Relaxed structures from a DFT study of Y on Ti's site in TiO2 (I41/amd)

They can include metastable forms and reference structures, such as a clean host or a free molecule. Learned potentials proposed many of the starting structures, and made any amorphous part.

A periodic cell (O48Ti23Y, charge -1), relaxed in r2SCAN:
72
Lattice="0 0 9.58 -7.5551 7.5551 0 -9.4438 -1.8888 4.79" pbc="T T T"
Ti -3.824 2.844 1.242
Ti -7.542 6.563 1.153
O -5.688 2.842 1.632
O -9.437 6.604 1.58
O -7.578 2.861 3.175
O -11.333 6.647 3.181
O -7.54 6.672 3.156
O -3.857 2.83 3.279
Ti -9.459 2.842 3.517
Ti -5.655 -0.941 3.597
Ti -5.691 2.818 3.631
Ti -9.431 6.629 3.556
O -9.436 0.941 3.753
O -9.422 4.801 3.907
O -5.719 0.931 4.028
O -1.917 0.969 4.009
O -13.214 4.721 4.003
O -5.707 4.724 4.006
O -9.446 -1.093 5.429
O -9.5 2.98 5.431
O -5.653 -0.947 5.588
O -13.258 2.841 5.587
O -5.667 2.825 5.604
O -9.46 6.633 5.553
Ti -9.454 4.769 5.94
Y -9.444 0.943 5.987
Ti -5.617 0.932 6.037
Ti -1.88 0.953 5.987
Ti -13.22 4.721 5.988
Ti -5.672 4.716 5.986
O -3.756 0.954 6.421
O -15.106 4.711 6.388
O -7.565 4.732 6.368
O -11.34 4.765 6.389
O -7.408 0.943 6.549
O -11.481 0.978 6.545
O -9.453 4.645 7.945
O -1.861 0.892 7.957
O -13.219 4.708 7.973
O -5.661 4.66 7.966
O -5.58 0.927 8.068
O -9.44 0.937 8.222
Ti -7.568 4.696 8.346
Ti -3.758 0.958 8.42
Ti -15.113 4.712 8.38
Ti -11.328 4.734 8.378
Ti -7.552 0.932 8.46
Ti -11.358 0.953 8.456
O -7.535 6.527 8.694
O -7.489 -0.967 8.808
O -7.504 2.807 8.806
O -3.7 2.845 8.821
O -11.371 2.853 8.806
O -11.271 6.606 8.798
O -7.557 4.701 10.344
O -7.525 0.931 10.447
O -11.379 0.959 10.442
O -3.788 0.953 10.397
O -15.102 4.706 10.374
O -11.363 4.74 10.371
Ti -7.529 -0.967 10.78
Ti -7.561 2.825 10.78
Ti -11.357 2.858 10.775
Ti -11.324 6.616 10.778
O -9.429 -0.976 11.108
O -9.459 2.88 11.112
O -5.649 -0.948 11.184
O -13.239 2.856 11.181
O -11.353 2.88 12.748
O -7.532 -1.004 12.75
Ti -9.435 -0.968 13.096
Ti -13.233 2.83 13.175

A periodic cell (O48Ti23Y, charge +1), relaxed in r2SCAN:
72
Lattice="0 0 9.58 -7.5551 7.5551 0 -9.4438 -1.8888 4.79" pbc="T T T"
Ti -3.887 2.818 1.213
Ti -7.425 6.57 1.229
O -5.727 2.863 1.63
O -9.367 6.839 1.555
O -7.604 2.85 3.14
O -11.3 6.673 3.126
O -7.502 6.702 3.192
O -3.907 2.867 3.297
Ti -9.456 2.977 3.497
Ti -9.399 6.705 3.538
Ti -5.606 -1 3.557
Ti -5.756 2.79 3.646
O -9.526 0.975 3.787
O -9.476 4.849 3.887
O -5.756 0.89 3.992
O -1.913 0.993 4.041
O -13.239 4.688 3.984
O -5.736 4.689 4.058
O -9.228 3.056 5.427
O -5.471 -1.033 5.532
O -8.604 -0.843 5.64
O -13.136 2.787 5.566
O -5.892 2.756 5.627
O -9.475 6.67 5.552
Ti -5.63 0.813 5.954
Ti -1.904 0.969 6.025
Y -9.602 1.1 5.986
Ti -5.713 4.643 6.021
Ti -13.159 4.656 5.986
Ti -9.431 4.832 5.97
O -7.655 0.103 6.354
O -3.831 0.957 6.353
O -15.022 4.522 6.442
O -11.287 4.635 6.407
O -7.561 4.891 6.455
O -11.558 0.73 6.551
O -5.833 0.964 7.847
O -1.937 0.951 7.973
O -13.188 4.736 7.987
O -5.694 4.733 8.02
O -9.433 4.782 7.987
O -9.478 1.023 8.188
Ti -3.847 0.96 8.346
Ti -15.054 4.662 8.418
Ti -11.312 4.744 8.403
Ti -7.572 4.792 8.418
Ti -7.677 0.879 8.548
Ti -11.473 0.961 8.48
O -11.348 6.638 8.745
O -7.52 -0.999 8.842
O -3.835 2.821 8.778
O -11.381 2.857 8.806
O -7.567 2.881 8.789
O -7.567 6.776 8.917
O -3.946 0.949 10.311
O -7.562 0.934 10.407
O -11.396 0.967 10.449
O -15.066 4.67 10.409
O -11.298 4.767 10.378
O -7.575 4.772 10.414
Ti -7.579 2.841 10.738
Ti -11.255 6.657 10.745
Ti -7.449 -1.053 10.777
Ti -11.366 2.868 10.779
O -5.617 -0.981 11.146
O -9.436 -0.943 11.145
O -9.467 2.894 11.105
O -13.268 2.79 11.177
O -7.503 -0.978 12.716
O -11.356 2.883 12.749
Ti -9.378 -0.824 13.002
Ti -13.242 2.813 13.151

A periodic cell (O48Ti23Y, charge +3, atomic moments summing to 1.7 μB), relaxed in r2SCAN:
72
Lattice="0 0 9.58 -7.5551 7.5551 0 -9.4438 -1.8888 4.79" pbc="T T T"
Ti -3.855 2.845 1.237
Ti -7.511 6.317 1.211
O -9.356 6.823 1.498
O -5.742 2.817 1.653
O -7.512 6.687 3.134
O -11.282 6.76 3.137
O -7.704 2.635 3.191
O -3.956 2.842 3.309
Ti -9.494 3.268 3.43
Ti -9.392 6.873 3.471
Ti -5.584 -0.962 3.587
Ti -5.835 2.773 3.635
O -9.392 4.987 3.74
O -5.753 0.901 4.028
O -1.768 1.097 3.993
O -13.153 4.704 3.982
O -5.828 4.673 3.995
O -9.381 0.46 4.216
O -9.451 -0.511 5.177
O -9.463 3.169 5.311
O -9.509 6.72 5.469
O -5.599 -0.967 5.564
O -13.291 2.829 5.591
O -5.781 2.79 5.613
Ti -5.645 0.889 6.009
Ti -1.929 1.029 5.985
Ti -13.214 4.711 5.962
Ti -5.674 4.661 5.991
Ti -9.47 4.937 5.968
O -15.123 4.781 6.335
O -3.765 0.954 6.404
Y -9.447 1.406 6.362
O -11.333 4.779 6.382
O -7.567 4.812 6.415
O -7.444 0.745 6.593
O -11.496 0.94 6.603
O -1.802 0.914 7.92
O -9.453 4.699 7.909
O -13.223 4.648 7.951
O -5.687 4.58 7.997
O -5.539 1.01 8.059
Ti -7.569 4.563 8.337
Ti -3.685 0.986 8.411
Ti -15.095 4.638 8.362
Ti -11.347 4.769 8.365
Ti -7.315 0.812 8.492
O -9.434 0.944 8.548
Ti -11.631 1.038 8.514
O -7.469 -1.017 8.794
O -7.694 2.715 8.769
O -3.639 2.846 8.834
O -11.302 2.866 8.783
O -7.535 6.468 8.846
O -11.27 6.632 8.765
O -15.04 4.646 10.339
O -3.833 0.967 10.366
O -7.571 4.584 10.423
O -11.297 4.76 10.363
O -7.426 0.838 10.46
O -11.486 0.995 10.47
Ti -11.275 6.647 10.74
Ti -7.41 -1.076 10.753
Ti -7.603 2.642 10.805
Ti -11.372 2.894 10.785
O -9.399 -1.087 11.022
O -9.484 2.842 11.094
O -5.594 -1.013 11.175
O -13.255 2.857 11.201
O -7.516 -1.086 12.724
Ti -9.371 -1.326 12.832
O -11.318 2.831 12.757
Ti -13.238 2.818 13.178

A periodic cell (O48Ti23Y, charge +2, atomic moments summing to 0.9 μB), relaxed in r2SCAN:
72
Lattice="0 0 9.58 -7.5551 7.5551 0 -9.4438 -1.8888 4.79" pbc="T T T"
Ti -3.912 2.833 1.211
Ti -7.533 6.444 1.243
O -5.747 2.867 1.648
O -9.386 6.872 1.559
O -11.314 6.653 3.124
O -7.626 2.813 3.16
O -7.538 6.672 3.199
O -3.913 2.859 3.32
Ti -9.479 2.971 3.525
Ti -5.624 -0.985 3.569
Ti -5.763 2.806 3.646
Ti -9.437 6.699 3.56
O -9.479 0.862 3.833
O -9.471 4.813 3.888
O -5.761 0.901 3.998
O -1.924 0.99 4.022
O -13.212 4.701 3.99
O -5.761 4.698 4.041
O -5.46 -0.997 5.544
O -9.294 3.006 5.457
O -9.511 6.651 5.539
O -13.234 2.814 5.582
O -5.888 2.777 5.629
O -8.141 -0.726 5.691
Ti -5.542 0.878 5.952
Y -9.633 1.038 5.993
Ti -1.906 0.969 5.976
Ti -13.17 4.691 5.982
Ti -5.703 4.666 6.009
Ti -9.448 4.813 5.974
O -7.525 0.291 6.337
O -3.786 1.009 6.365
O -11.306 4.629 6.404
O -15.091 4.671 6.403
O -7.571 4.865 6.449
O -11.582 0.785 6.552
O -1.924 0.909 7.941
O -5.774 0.993 7.868
O -13.214 4.692 7.966
O -9.443 4.806 7.977
O -5.704 4.755 8.014
O -9.449 0.972 8.182
Ti -3.837 0.963 8.373
Ti -15.089 4.679 8.401
Ti -11.334 4.739 8.394
Ti -7.575 4.744 8.39
Ti -11.491 0.975 8.483
Ti -7.649 0.913 8.565
O -11.376 6.631 8.749
O -7.491 -0.977 8.794
O -3.815 2.833 8.8
O -11.365 2.854 8.808
O -7.568 2.876 8.795
O -7.538 6.804 8.98
O -3.937 0.955 10.319
O -7.551 0.923 10.418
O -11.392 0.968 10.438
O -15.069 4.678 10.374
O -7.636 4.713 10.416
O -11.283 4.758 10.375
Ti -11.281 6.649 10.738
Ti -7.429 -1.054 10.753
Ti -7.605 2.794 10.794
Ti -11.372 2.866 10.787
O -9.438 -0.966 11.065
O -5.615 -0.976 11.146
O -9.483 2.854 11.135
O -13.269 2.798 11.188
O -7.516 -1.027 12.675
O -11.36 2.84 12.767
Ti -9.419 -0.892 12.9
Ti -13.254 2.826 13.17

A periodic cell (O48Ti23Y, charge +2, atomic moments summing to 0.9 μB), relaxed in r2SCAN:
72
Lattice="0 0 9.58 -7.5551 7.5551 0 -9.4438 -1.8888 4.79" pbc="T T T"
Ti -4.115 2.879 0.883
Ti -7.548 6.558 1.164
O -9.446 6.594 1.602
O -5.742 2.849 1.69
O -3.334 2.767 2.954
O -7.543 6.633 3.168
O -11.315 6.666 3.178
O -7.669 2.841 3.256
Ti -5.636 -0.878 3.571
Ti -9.6 2.807 3.592
Ti -5.947 2.85 3.642
Ti -9.428 6.587 3.567
O -9.508 0.941 3.829
O -5.55 1.012 3.976
O -5.596 4.69 3.952
O -13.239 4.779 3.979
O -9.434 4.761 3.95
O -1.875 0.98 4.051
O -9.542 -1.079 5.471
O -13.297 2.853 5.531
O -9.752 2.925 5.496
O -5.672 -0.9 5.555
O -5.682 2.847 5.575
O -9.476 6.594 5.577
Ti -1.853 0.832 6.046
Ti -5.607 0.963 6
Ti -9.492 4.718 5.954
Ti -5.722 4.737 5.964
Ti -13.242 4.785 5.973
Y -9.469 0.924 6.092
O -7.608 4.662 6.347
O -3.738 0.96 6.397
O -15.115 4.755 6.378
O -11.381 4.803 6.405
O -7.422 0.99 6.519
O -11.826 1.057 6.788
O -5.711 4.729 7.929
O -5.56 0.895 8.024
O -1.849 0.876 7.982
O -9.484 4.611 7.956
O -13.233 4.714 7.958
O -9.343 0.968 8.285
Ti -7.616 4.721 8.345
Ti -3.699 0.885 8.354
Ti -15.117 4.729 8.37
Ti -11.368 4.73 8.369
Ti -7.378 0.93 8.461
O -3.86 2.863 8.656
O -7.539 6.543 8.711
O -7.478 -0.953 8.808
O -7.459 2.816 8.829
O -11.278 6.6 8.79
Ti -11.03 0.953 8.865
O -11.41 2.825 8.864
O -3.745 1.008 10.341
O -15.137 4.703 10.347
O -7.575 4.698 10.348
O -7.519 0.94 10.443
O -11.382 4.779 10.381
O -11.25 0.96 10.642
Ti -7.681 2.829 10.74
Ti -7.533 -0.962 10.782
Ti -11.415 2.977 10.824
Ti -11.311 6.655 10.789
O -9.413 -1.017 11.149
O -5.643 -0.918 11.178
O -13.274 2.875 11.155
O -9.495 2.909 11.166
O -7.52 -0.909 12.77
O -11.425 2.919 12.766
Ti -9.39 -0.963 13.136
Ti -13.319 2.961 13.115

A periodic cell (O48Ti23Y, atomic moments summing to 0.8 μB), relaxed in r2SCAN:
72
Lattice="0 0 9.58 -7.5551 7.5551 0 -9.4438 -1.8888 4.79" pbc="T T T"
Ti -7.532 6.55 1.145
Ti -3.83 2.844 1.231
O -5.701 2.855 1.632
O -9.427 6.629 1.562
O -7.534 6.699 3.126
O -7.608 2.713 3.188
O -11.319 6.639 3.162
O -3.851 2.838 3.255
Ti -9.461 3.022 3.464
Ti -9.421 6.697 3.533
Ti -5.636 -0.945 3.583
Ti -5.679 2.797 3.624
O -9.377 4.839 3.872
O -5.675 0.918 4.02
O -1.918 0.989 3.999
O -13.207 4.715 3.978
O -5.755 4.705 3.98
O -9.384 -1.107 5.371
O -9.528 2.985 5.374
O -9.449 6.635 5.534
O -5.656 -0.956 5.572
O -13.24 2.838 5.569
O -5.623 2.814 5.591
Y -9.435 0.94 5.917
Ti -9.445 4.769 5.935
Ti -5.593 0.917 6.024
Ti -1.864 0.97 5.965
Ti -13.211 4.715 5.97
Ti -5.662 4.702 5.963
O -7.556 4.691 6.349
O -3.727 0.919 6.419
O -15.097 4.684 6.371
O -11.332 4.777 6.372
O -11.47 0.958 6.506
O -7.402 0.959 6.508
O -9.444 4.613 7.916
O -5.659 4.66 7.947
O -5.573 0.908 8.046
O -1.818 1.035 7.968
O -13.212 4.705 7.957
O -9.432 0.93 8.158
Ti -7.561 4.626 8.322
Ti -7.536 0.903 8.416
Ti -11.342 0.979 8.412
Ti -3.75 0.97 8.411
Ti -15.104 4.688 8.357
Ti -11.323 4.746 8.354
O -7.567 6.479 8.658
O -7.481 -0.979 8.782
O -7.491 2.776 8.798
O -3.733 2.846 8.81
O -11.367 2.856 8.781
O -11.213 6.616 8.774
O -15.078 4.69 10.347
O -11.364 4.743 10.345
O -7.543 4.687 10.324
O -7.537 0.913 10.411
O -11.347 0.965 10.408
O -3.805 0.953 10.382
Ti -7.51 -0.978 10.741
Ti -11.358 2.854 10.741
Ti -7.56 2.794 10.758
Ti -11.315 6.614 10.754
O -9.416 -1.056 11.074
O -9.455 2.942 11.079
O -5.643 -0.964 11.173
O -13.227 2.855 11.171
O -7.536 -0.947 12.738
O -11.332 2.822 12.734
Ti -9.408 -1.146 13.039
O -9.432 0.937 13.147
Ti -13.234 2.824 13.161

A periodic cell (O48Ti23Y, charge +1), relaxed in r2SCAN:
72
Lattice="0 0 9.58 -7.5551 7.5551 0 -9.4438 -1.8888 4.79" pbc="T T T"
Ti -4.021 2.876 1.005
Ti -7.549 6.558 1.165
O -9.444 6.616 1.6
O -5.729 2.851 1.687
O -3.408 2.758 2.946
O -7.639 2.844 3.246
O -7.54 6.621 3.164
O -11.32 6.672 3.182
Ti -5.642 -0.89 3.575
Ti -9.575 2.819 3.583
Ti -5.909 2.848 3.625
Ti -9.428 6.607 3.571
O -9.498 0.947 3.811
O -9.423 4.777 3.946
O -5.587 1 3.986
O -5.611 4.699 3.963
O -13.23 4.768 3.98
O -1.826 0.954 4.079
O -9.496 -1.088 5.463
O -13.324 2.865 5.538
O -9.663 2.944 5.477
O -5.682 -0.907 5.562
O -5.684 2.842 5.578
O -9.49 6.602 5.589
Ti -1.87 0.858 6.044
Ti -5.634 0.962 6.009
Ti -9.479 4.737 5.954
Ti -5.704 4.731 5.968
Ti -13.24 4.771 5.976
Y -9.551 0.92 6.078
O -3.757 0.957 6.4
O -7.593 4.691 6.353
O -15.115 4.75 6.383
O -11.373 4.78 6.401
O -7.459 0.978 6.509
O -11.736 1.039 6.75
O -5.696 4.695 7.938
O -5.589 0.927 8.023
O -1.862 0.88 7.993
O -9.472 4.634 7.955
O -13.23 4.712 7.964
O -9.389 0.964 8.278
Ti -7.602 4.724 8.345
Ti -7.428 0.93 8.441
Ti -3.719 0.907 8.369
Ti -15.114 4.726 8.371
Ti -11.358 4.73 8.37
O -3.776 2.861 8.726
O -7.528 6.542 8.706
O -7.49 -0.954 8.803
Ti -11.129 0.945 8.768
O -7.491 2.814 8.821
O -11.292 6.603 8.785
O -11.378 2.854 8.873
O -3.793 0.978 10.339
O -7.572 4.699 10.347
O -7.527 0.939 10.44
O -15.137 4.706 10.351
O -11.369 4.779 10.39
O -11.318 0.961 10.581
Ti -7.663 2.825 10.733
Ti -7.539 -0.958 10.778
Ti -11.402 2.964 10.812
Ti -11.319 6.661 10.787
O -9.419 -1.002 11.151
O -5.651 -0.933 11.182
O -13.264 2.882 11.164
O -9.481 2.897 11.158
O -7.529 -0.919 12.766
O -11.401 2.916 12.772
Ti -9.401 -0.952 13.137
Ti -13.299 2.921 13.141

A periodic cell (O96Ti47Y, charge -1), relaxed in r2SCAN:
144
Lattice="0 -7.5551 9.58 0 7.5551 9.58 -11.3326 -7.5551 0" pbc="T T T"
O -3.783 -2.833 0.797
Ti -7.503 -4.723 1.249
O -5.631 -4.72 1.637
O -1.89 -0.965 1.601
O -11.331 -8.476 3.17
O -3.746 -4.724 3.195
O -3.778 -0.928 3.189
O -7.478 -4.727 3.273
Ti -9.449 -8.492 3.588
Ti -5.641 -4.721 3.635
Ti -5.667 -0.944 3.602
Ti -1.883 -0.937 3.587
Ti -9.432 -4.72 3.665
O -9.408 -6.616 4.019
O -5.624 -6.619 4.02
O -5.625 -2.825 4.02
O -1.885 -2.827 3.987
O -1.919 0.941 4.018
O -9.434 -8.501 5.581
O -9.379 -4.722 5.644
O -5.661 -4.722 5.612
O -1.887 -4.721 5.578
O -5.67 -0.944 5.596
O -1.905 -0.946 5.58
O -1.962 2.833 5.644
Ti -9.439 -10.384 5.974
Ti -9.429 -6.618 5.999
Ti -5.661 -6.616 6
Ti -9.429 -2.827 6
Ti -5.662 -2.829 5.999
Ti -1.899 -2.829 5.974
Ti -5.676 0.938 5.999
Ti -1.906 0.937 6
O -0.003 -2.792 6.331
O -7.543 -6.632 6.404
O -3.782 -6.604 6.399
O -7.543 -2.808 6.405
O -3.782 -2.835 6.398
O -3.795 0.922 6.404
O -0.002 0.965 6.365
O -0.003 4.702 6.364
O -9.442 -10.36 7.956
O -9.431 -6.594 7.972
O -5.659 -6.607 7.992
O -1.895 -6.641 7.955
O -9.431 -2.848 7.973
O -5.66 -2.837 7.99
O -1.898 -2.802 7.953
O -5.677 0.948 7.99
O -1.905 0.955 7.972
O -1.905 4.708 7.973
Ti -0.004 -2.821 8.312
Ti -0.003 0.957 8.338
Ti -0.004 4.708 8.338
Ti -7.566 -10.394 8.394
Ti -7.552 -6.612 8.392
Ti -3.773 -6.602 8.394
Ti -7.551 -2.83 8.391
Ti -3.775 -2.838 8.394
Ti -3.788 0.944 8.39
Ti -7.566 0.953 8.394
O 0.001 -4.722 8.543
O -11.325 -8.438 8.705
O -11.327 -1.007 8.704
O -7.555 -8.5 8.796
O -3.779 -8.497 8.797
O -11.33 -4.722 8.767
O -7.546 -4.721 8.795
O -3.756 -4.721 8.811
O -7.553 -0.942 8.798
O -3.779 -0.945 8.797
O -3.785 2.834 8.793
O -0.009 -6.759 10.229
O -0.024 -2.686 10.229
O -0.004 0.965 10.342
O -0.005 4.701 10.342
O -7.532 -10.389 10.381
O -7.557 -6.611 10.377
O -3.8 -6.609 10.382
O -7.554 -2.832 10.377
O -3.803 -2.833 10.381
O -7.537 0.946 10.382
O -3.785 0.945 10.376
Ti -11.33 -0.988 10.735
Ti 0.001 -0.903 10.735
Y -11.33 -12.277 10.782
Ti -7.553 -8.505 10.783
Ti -3.777 -8.497 10.784
Ti -7.571 -4.723 10.782
Ti -3.829 -4.722 10.826
Ti -7.552 -0.942 10.784
Ti -3.777 -0.946 10.784
Ti -3.761 2.833 10.782
Ti 0.001 2.832 10.756
O -9.444 -8.486 11.18
O -5.666 -8.498 11.195
O -9.453 -4.72 11.177
O -5.703 -4.72 11.218
O -9.442 -0.961 11.181
O -5.666 -0.941 11.196
O -1.892 -0.919 11.182
O -1.881 2.833 11.177
O -9.291 -12.269 11.333
O -2.042 -4.715 11.331
O -7.555 -8.516 12.768
O -7.587 -4.723 12.775
O -3.777 -0.963 12.769
O 0 -0.971 12.751
O -7.554 -0.93 12.769
O 0 2.831 12.755
O -3.855 -4.726 12.854
O 0.001 -4.723 13.021
Ti -9.45 -8.507 13.168
Ti -9.455 -4.722 13.175
Ti -5.696 -4.722 13.216
Ti -1.914 -4.723 13.245
Ti -1.883 -0.95 13.168
Ti -5.666 -0.944 13.184
Ti -1.88 2.833 13.174
O -9.407 -10.385 13.601
O -9.446 -6.618 13.568
O -5.707 -6.619 13.599
O -9.445 -2.827 13.569
O -5.704 -2.826 13.599
O -1.921 -2.828 13.599
O -1.885 0.938 13.57
O -9.436 -8.497 15.161
O -9.455 -4.722 15.158
O -5.681 -4.722 15.192
O -5.67 -0.944 15.177
O -1.907 -0.943 15.161
Ti -9.438 -6.616 15.555
Ti -5.676 -2.829 15.579
Ti -1.907 -2.826 15.579
Ti -1.898 0.94 15.554
O -0.003 0.905 15.91
O -7.556 -6.606 15.979
O -7.556 -2.837 15.978
O -3.795 -2.81 15.984
O -9.439 -6.64 17.535
O -5.678 -2.838 17.571
Ti -0.004 0.929 17.892
Ti -3.788 -2.829 17.971
O -7.576 -4.722 18.391

A periodic cell (O96Ti47Y, charge +1), relaxed in r2SCAN:
144
Lattice="0 -7.5551 9.58 0 7.5551 9.58 -11.3326 -7.5551 0" pbc="T T T"
O -3.802 -2.826 0.803
Ti -7.544 -4.721 1.221
O -5.659 -4.715 1.628
O -1.901 -0.967 1.618
O -3.769 -4.723 3.193
O -3.773 -0.911 3.19
O -0.004 -0.918 3.184
O -7.486 -4.731 3.256
Ti -9.451 -8.498 3.601
Ti -5.632 -4.718 3.627
Ti -1.884 -0.948 3.596
Ti -9.325 -4.724 3.674
O -9.403 -6.617 4.025
O -5.634 -6.624 4.003
O -5.639 -2.813 3.999
O -1.894 -2.83 3.995
O -1.865 0.93 4.102
O -9.435 -8.504 5.591
O -5.678 -4.718 5.596
O -1.906 -4.724 5.578
O -1.915 -0.975 5.611
O -5.692 -0.919 5.572
O -9.386 -4.723 5.652
O -1.884 2.828 5.817
Ti -9.454 -10.379 5.996
Ti -9.437 -6.619 6.007
Ti -5.676 -6.619 5.979
Ti -1.892 -2.853 5.987
Ti -9.448 -2.83 6.004
Ti -5.686 -2.819 5.976
Ti -5.672 0.944 6.006
Ti -1.9 0.841 6.085
O -11.328 -6.636 6.403
O -7.548 -6.638 6.401
O -3.789 -6.625 6.374
O -11.331 -2.82 6.396
O -7.552 -2.801 6.403
O -3.795 -2.82 6.375
O -0.01 -2.81 6.359
O -3.791 0.937 6.421
O -9.447 -10.381 7.974
O -9.424 -6.576 7.986
O -5.67 -6.622 7.973
O -1.902 -6.633 7.96
O -9.43 -2.864 7.988
O -5.675 -2.812 7.97
O -1.907 -2.806 7.959
O -1.9 0.905 8.026
O -5.681 0.958 7.984
O -1.905 4.754 8.023
Ti -3.781 -6.661 8.339
Ti -3.793 -2.774 8.336
Ti -7.576 -10.391 8.394
Ti -11.313 -6.617 8.376
Ti -7.55 -6.628 8.385
Ti -11.323 -2.834 8.37
Ti -7.559 -2.811 8.383
Ti -0.014 -2.839 8.351
Ti -7.569 0.953 8.394
Ti -3.797 0.956 8.401
O -0.021 -4.722 8.625
O -11.278 -8.456 8.743
O -3.826 -4.718 8.715
O -11.293 -0.991 8.734
O -7.561 -8.501 8.8
O -3.798 -8.506 8.787
O -7.539 -4.719 8.807
O -7.563 -0.939 8.802
O -3.796 -0.932 8.789
O -3.781 2.835 8.798
O -0.015 2.83 8.781
O -0.093 -6.739 10.272
O -3.794 -6.6 10.331
O -3.83 -2.834 10.337
O -0.134 -2.71 10.273
O -7.546 -10.384 10.384
O -7.573 -6.606 10.382
O -7.562 -2.835 10.384
O -7.553 0.945 10.384
O -3.809 0.944 10.384
O -0.014 0.959 10.37
O -0.018 4.704 10.363
Ti -4.032 -4.715 10.585
Ti -7.668 -4.719 10.734
Ti -0.047 2.831 10.74
Ti -7.563 -8.502 10.79
Ti -3.777 -8.493 10.787
Ti -7.562 -0.939 10.79
Ti -3.783 -0.938 10.789
Ti -0.003 -0.916 10.757
Ti -3.796 2.836 10.777
Ti 0 6.574 10.756
Y -0.114 -4.725 10.885
O -9.452 -8.514 11.191
O -5.667 -8.483 11.189
O -9.48 -4.717 11.198
O -9.448 -0.944 11.191
O -5.672 -0.943 11.193
O -1.906 -0.912 11.2
O -1.91 2.831 11.18
O -9.358 -12.268 11.316
O -5.74 -4.725 11.26
O -2.299 -4.669 11.562
O -3.42 -4.807 12.534
O -7.553 -8.453 12.775
O -7.643 -4.722 12.822
O -7.554 -0.978 12.778
O -3.778 -0.971 12.771
O -0.008 -0.999 12.77
O -0.042 2.835 12.761
O -11.291 -12.263 13.086
Ti -9.454 -8.503 13.181
Ti -5.662 -8.48 13.169
Ti -9.569 -4.719 13.219
Ti -5.909 -4.715 13.219
Ti -5.665 -0.953 13.172
Ti -1.891 -0.949 13.175
Ti -1.917 2.828 13.174
O -9.381 -10.382 13.612
O -9.485 -6.614 13.576
O -5.584 -6.565 13.566
Ti -1.695 -4.728 13.579
O -5.593 -2.869 13.564
O -9.48 -2.832 13.581
O -1.89 0.936 13.574
O -1.924 -2.83 13.685
O -9.44 -8.496 15.171
O -9.477 -4.722 15.167
O -5.705 -4.719 15.171
O -5.694 -0.963 15.155
O -1.904 -0.917 15.191
Ti -9.444 -6.623 15.568
Ti -5.68 -2.828 15.589
Ti -1.883 0.961 15.568
Ti -1.915 -2.733 15.658
O -0.004 0.922 15.937
O -7.558 -6.597 15.974
O -7.562 -2.846 15.976
O -3.795 -2.822 16
O -9.443 -6.619 17.55
O -5.683 -2.843 17.563
Ti 0.001 0.939 17.928
Ti -3.801 -2.839 17.984
O -7.577 -4.72 18.395
